Relaxed structures: Y2C3N6

In Y2C3N6, one Y atom in 8 was replaced by Sr, Ba or Bi. All runs used one cell of 44 atoms, in which the atoms and the lattice relaxed.

Y2C3N6 (R-3c), relaxed in r2SCAN:
{"group": "R-3c", "cell": {"a": 6.452, "c": 29.733}, "sites": [["C", "18e", 0, 0.2925, 0.75], ["N", "36f", 0.0065, 0.4144, 0.4553], ["Y", "12c", 0, 0, 0.1635]]}

Sr substituting for Y in Y2C3N6 (R-3c), 1 in 8, spin-polarized, relaxed in r2SCAN:
{"group": "R3", "cell": {"a": 6.5, "c": 59.97}, "sites": [["C", "9b", 0.0012, 0.2926, 0.6253], ["C", "9b", 0.0323, 0.3987, 0.7912], ["C", "9b", 0.0331, 0.6703, 0.5428], ["C", "9b", 0.042, 0.6682, 0.0409], ["N", "9b", 0.0054, 0.4288, 0.7713], ["N", "9b", 0.0058, 0.4166, 0.2729], ["N", "9b", 0.0068, 0.5917, 0.0218], ["N", "9b", 0.0626, 0.3721, 0.8106], ["N", "9b", 0.0714, 0.7239, 0.8572], ["N", "9b", 0.0821, 0.3401, 0.3111], ["N", "9b", 0.0832, 0.7445, 0.06], ["N", "9b", 0.0862, 0.7469, 0.562], ["Sr", "3a", 0, 0, 0.8311], ["Y", "3a", 0, 0, 0.0808], ["Y", "3a", 0, 0, 0.1689], ["Y", "3a", 0, 0, 0.3314], ["Y", "3a", 0, 0, 0.4168], ["Y", "3a", 0, 0, 0.5825], ["Y", "3a", 0, 0, 0.668], ["Y", "3a", 0, 0, 0.9187]]}

Sr substituting for Y in Y2C3N6 (R-3c), 1 in 8, spin-polarized, relaxed in PBEsol:
{"group": "R3", "cell": {"a": 6.461, "c": 59.875}, "sites": [["C", "9b", 0.0025, 0.7117, 0.6258], ["C", "9b", 0.0039, 0.7036, 0.1239], ["C", "9b", 0.045, 0.3769, 0.0413], ["C", "9b", 0.0687, 0.3673, 0.5421], ["N", "9b", 0.0057, 0.5844, 0.2733], ["N", "9b", 0.007, 0.5829, 0.7713], ["N", "9b", 0.0075, 0.4194, 0.0222], ["N", "9b", 0.0118, 0.6039, 0.4762], ["N", "9b", 0.0254, 0.2934, 0.8559], ["N", "9b", 0.0853, 0.7444, 0.3116], ["N", "9b", 0.0879, 0.3401, 0.0604], ["N", "9b", 0.1005, 0.3387, 0.562], ["Sr", "3a", 0, 0, 0.1692], ["Y", "3a", 0, 0, 0.0812], ["Y", "3a", 0, 0, 0.3319], ["Y", "3a", 0, 0, 0.4176], ["Y", "3a", 0, 0, 0.5831], ["Y", "3a", 0, 0, 0.6686], ["Y", "3a", 0, 0, 0.831], ["Y", "3a", 0, 0, 0.9191]]}

Ba substituting for Y in Y2C3N6 (R-3c), 1 in 8, spin-polarized, relaxed in r2SCAN:
{"group": "R3", "cell": {"a": 6.529, "c": 60.074}, "sites": [["Ba", "3a", 0, 0, 0.173], ["C", "9b", 0.0022, 0.705, 0.1235], ["C", "9b", 0.004, 0.7096, 0.6262], ["C", "9b", 0.0427, 0.3751, 0.0413], ["C", "9b", 0.0971, 0.3539, 0.5418], ["N", "9b", 0.0035, 0.5854, 0.2738], ["N", "9b", 0.0068, 0.5833, 0.7711], ["N", "9b", 0.0071, 0.4168, 0.0223], ["N", "9b", 0.0089, 0.5969, 0.4754], ["N", "9b", 0.0797, 0.3733, 0.5219], ["N", "9b", 0.0811, 0.7407, 0.3118], ["N", "9b", 0.0843, 0.3398, 0.0603], ["N", "9b", 0.1151, 0.3363, 0.5621], ["Y", "3a", 0, 0, 0.0811], ["Y", "3a", 0, 0, 0.3322], ["Y", "3a", 0, 0, 0.4176], ["Y", "3a", 0, 0, 0.5842], ["Y", "3a", 0, 0, 0.669], ["Y", "3a", 0, 0, 0.8292], ["Y", "3a", 0, 0, 0.9195]]}

Ba substituting for Y in Y2C3N6 (R-3c), 1 in 8, spin-polarized, relaxed in PBEsol:
{"group": "R3", "cell": {"a": 6.491, "c": 59.971}, "sites": [["Ba", "3a", 0, 0, 0.1726], ["C", "9b", 0.0041, 0.7079, 0.1235], ["C", "9b", 0.0046, 0.7125, 0.6262], ["C", "9b", 0.0455, 0.3775, 0.0413], ["C", "9b", 0.0969, 0.3566, 0.5418], ["N", "9b", 0.0038, 0.5812, 0.2738], ["N", "9b", 0.0073, 0.579, 0.7711], ["N", "9b", 0.0078, 0.4204, 0.0222], ["N", "9b", 0.0086, 0.5961, 0.4755], ["N", "9b", 0.0763, 0.3785, 0.5219], ["N", "9b", 0.0847, 0.7436, 0.3118], ["N", "9b", 0.0886, 0.3403, 0.0603], ["N", "9b", 0.1183, 0.3364, 0.5622], ["Y", "3a", 0, 0, 0.0811], ["Y", "3a", 0, 0, 0.3321], ["Y", "3a", 0, 0, 0.4176], ["Y", "3a", 0, 0, 0.5841], ["Y", "3a", 0, 0, 0.669], ["Y", "3a", 0, 0, 0.8293], ["Y", "3a", 0, 0, 0.9194]]}

Ba substituting for Y in Y2C3N6 (R-3c), 1 in 8, spin-polarized, relaxed in HSE06:
{"group": "R3", "cell": {"a": 6.555, "c": 59.846}, "sites": [["Ba", "3a", 0, 0, 0.8288], ["C", "9b", 0.0013, 0.2918, 0.6254], ["C", "9b", 0.0267, 0.427, 0.7912], ["C", "9b", 0.0358, 0.6717, 0.5434], ["C", "9b", 0.0433, 0.6694, 0.0405], ["N", "9b", 0.006, 0.4444, 0.771], ["N", "9b", 0.006, 0.4174, 0.2731], ["N", "9b", 0.0072, 0.5917, 0.0216], ["N", "9b", 0.0285, 0.2841, 0.1444], ["N", "9b", 0.0718, 0.7259, 0.8579], ["N", "9b", 0.0835, 0.3406, 0.3112], ["N", "9b", 0.0855, 0.7468, 0.0595], ["N", "9b", 0.0894, 0.7497, 0.5625], ["Y", "3a", 0, 0, 0.0799], ["Y", "3a", 0, 0, 0.1716], ["Y", "3a", 0, 0, 0.3307], ["Y", "3a", 0, 0, 0.4155], ["Y", "3a", 0, 0, 0.5824], ["Y", "3a", 0, 0, 0.6675], ["Y", "3a", 0, 0, 0.9187]]}

Bi substituting for Y in Y2C3N6 (R-3c), 1 in 8, relaxed in r2SCAN:
{"group": "R3", "cell": {"a": 6.486, "c": 59.502}, "sites": [["Bi", "3a", 0, 0, 0.8312], ["C", "9b", 0.0002, 0.2922, 0.6251], ["C", "9b", 0.0122, 0.298, 0.1249], ["C", "9b", 0.0416, 0.668, 0.0414], ["C", "9b", 0.0445, 0.6733, 0.5419], ["N", "9b", 0.0014, 0.5943, 0.5227], ["N", "9b", 0.0049, 0.4143, 0.7719], ["N", "9b", 0.0062, 0.4151, 0.2725], ["N", "9b", 0.0068, 0.592, 0.0222], ["N", "9b", 0.0722, 0.3562, 0.8113], ["N", "9b", 0.0821, 0.3401, 0.311], ["N", "9b", 0.0826, 0.7438, 0.0607], ["N", "9b", 0.0907, 0.7511, 0.561], ["Y", "3a", 0, 0, 0.0816], ["Y", "3a", 0, 0, 0.1688], ["Y", "3a", 0, 0, 0.3317], ["Y", "3a", 0, 0, 0.4178], ["Y", "3a", 0, 0, 0.582], ["Y", "3a", 0, 0, 0.6683], ["Y", "3a", 0, 0, 0.9184]]}

Bi substituting for Y in Y2C3N6 (R-3c), 1 in 8, relaxed in PBEsol:
{"group": "R3", "cell": {"a": 6.453, "c": 59.404}, "sites": [["Bi", "3a", 0, 0, 0.8312], ["C", "9b", 0.0006, 0.2897, 0.6251], ["C", "9b", 0.013, 0.2957, 0.1249], ["C", "9b", 0.0444, 0.6681, 0.0414], ["C", "9b", 0.0477, 0.6745, 0.5419], ["N", "9b", 0.002, 0.5921, 0.5227], ["N", "9b", 0.0053, 0.4189, 0.7719], ["N", "9b", 0.0067, 0.4197, 0.2725], ["N", "9b", 0.0075, 0.5885, 0.0221], ["N", "9b", 0.0759, 0.3577, 0.8113], ["N", "9b", 0.0862, 0.3408, 0.3111], ["N", "9b", 0.0868, 0.7475, 0.0607], ["N", "9b", 0.0958, 0.7558, 0.5611], ["Y", "3a", 0, 0, 0.0815], ["Y", "3a", 0, 0, 0.1689], ["Y", "3a", 0, 0, 0.3316], ["Y", "3a", 0, 0, 0.4178], ["Y", "3a", 0, 0, 0.582], ["Y", "3a", 0, 0, 0.6683], ["Y", "3a", 0, 0, 0.9185]]}

Bi substituting for Y in Y2C3N6 (R-3c), 1 in 8, relaxed in HSE06:
{"group": "R3", "cell": {"a": 6.505, "c": 59.201}, "sites": [["Bi", "3a", 0, 0, 0.8313], ["C", "9b", 0.0002, 0.2918, 0.6251], ["C", "9b", 0.0107, 0.2965, 0.1249], ["C", "9b", 0.0419, 0.6677, 0.0414], ["C", "9b", 0.0438, 0.6719, 0.5419], ["N", "9b", 0.0013, 0.5932, 0.5227], ["N", "9b", 0.0053, 0.4145, 0.7719], ["N", "9b", 0.0065, 0.4156, 0.2725], ["N", "9b", 0.007, 0.5917, 0.0222], ["N", "9b", 0.0747, 0.3556, 0.8112], ["N", "9b", 0.0825, 0.3403, 0.311], ["N", "9b", 0.0828, 0.7437, 0.0607], ["N", "9b", 0.0897, 0.7497, 0.5611], ["Y", "3a", 0, 0, 0.0815], ["Y", "3a", 0, 0, 0.1688], ["Y", "3a", 0, 0, 0.3316], ["Y", "3a", 0, 0, 0.4179], ["Y", "3a", 0, 0, 0.5819], ["Y", "3a", 0, 0, 0.6684], ["Y", "3a", 0, 0, 0.9185]]}
